SnB2CrO6 (P-1)

The starting structure is that of MnB2SnO6 (R-3), with Mn replaced by Cr.

VASP relaxed the atoms and the lattice in PBE+U, with PBE PAW potentials (B, O, Cr_pv, Sn_d), a 520 eV cutoff, Gaussian smearing of 0.05 eV, U = 3.7 eV on Cr d and 5×4×3 k-points along the computed cell's own vectors. r2SCAN was run once at that geometry, with no U, from the same starting spins. Its potential for Cr has the 3p shell in the core. The spins are collinear and spin–orbit coupling is left out, so no moment has an orbital part. An atom's moment is the part within a sphere round it, so the atoms' moments needn't add up to the cell's. In a test, such moments on V to Ni lay typically 0.2 to 0.4 μB from measured ordered moments. In a test, a search of spin orders like the one below ended with antiparallel spins for three in four known antiferromagnets, and with parallel ones for seven in eight ferromagnets.

Computing times, on virtual CPUs of a shared server
Method | k-points | Work | Runs | Total CPU time
PBE+U (VASP) | 5×4×3 | 1 cell of 20 atoms, relaxed | 18 | 2.8 h
r2SCAN (VASP) | 5×4×3 | 1 cell of 20 atoms, fixed geometry | 1 | 45 min
A total includes any relaxation, mostly from another method's geometry, and further runs for band edges, spin states, other properties or references, whose cells and meshes can differ.

A machine-learned potential finds that the relaxed structure, once disturbed, distorts and gains about 15 meV per atom or more. The relaxed crystal lies within 0.1 Å of the higher symmetry R-3. In a test of crystals so near a higher symmetry, about one in twenty had stopped over 1 meV per atom short of its minimum. In a metal, r2SCAN tends to overstate moments. The PBE+U formation energy is against the pure elements, each relaxed by the same method but with no U on Cr. It includes the fitted corrections of Wang et al. (2021) that the Materials Project uses: −0.687 eV for each O and −1.999 eV for each Cr. In a test on known compounds, such values lay typically 0.05 eV per atom from measured enthalpies, and over 0.18 in one case of ten. It doesn't show whether the crystal is stable against other compounds.

Property | Method and value
Net spin moment of the 20-atom cell | PBE+U gives 0.00 μB, r2SCAN gives 0.00 μB
Formation energy | PBE+U gives −2.403 eV/atom
Volume | PBE+U gives 10.47 Å³ per atom

In PBE+U the state given has antiparallel spins that cancel, and no gap or one of under 0.1 eV. Its spins started with sizes of 4 μB on Cr. The cell was doubled to hold this order. The crystal was first relaxed from a start with parallel spins, and two other patterns of signs were then tried at that geometry. The lower lay 7 meV per atom of Cr below the first state, so it was relaxed in its turn and is the one given. The first had parallel spins, with a net moment of 7.09 μB for this cell. So small a difference leaves the true order open. The relaxation kept the symmetry of the atoms and their starting spins. Any distortions of under 0.02 Å were then averaged out. The crystal started in the space group R-3 and ended in P-1. That change may belong to this one state at 0 K, and need not be seen in a sample.

The crystal is triclinic (P-1). Its 20-atom cell in POSCAR format:
SnB2CrO6
1.0
2.4215 -4.1805 -0.0038
-2.4189 -1.3967 -5.1939
4.8196 2.7687 -5.1787
B O Cr Sn
4 12 2 2
Direct
0.9995 0.4854 0.7422
0.0005 0.5146 0.2578
0.4995 0.9854 0.2422
0.5005 0.0146 0.7578
0.3751 0.8389 0.394
0.8371 0.6261 0.6073
0.2144 0.9985 0.7692
0.7856 0.0015 0.2308
0.6249 0.1611 0.606
0.1629 0.3739 0.3927
0.8751 0.3389 0.894
0.3371 0.1261 0.1073
0.7144 0.4985 0.2692
0.2856 0.5015 0.7308
0.1249 0.6611 0.106
0.6629 0.8739 0.8927
0 0 0
0.5 0.5 0.5
0 0 0.5
0.5 0.5 0

Spin moments in μB, in the same order of atoms:
PBE+U: 0.00 0.00 0.00 0.00 −0.03 −0.03 −0.07 −0.07 −0.03 −0.03 0.03 0.03 0.07 0.07 0.03 0.03 3.01 −3.01 −0.27 0.27
r2SCAN: 0.00 0.00 0.00 0.00 0.01 0.01 0.00 0.00 0.01 0.01 −0.01 −0.01 0.00 0.00 −0.01 −0.01 2.94 −2.94 0.02 −0.02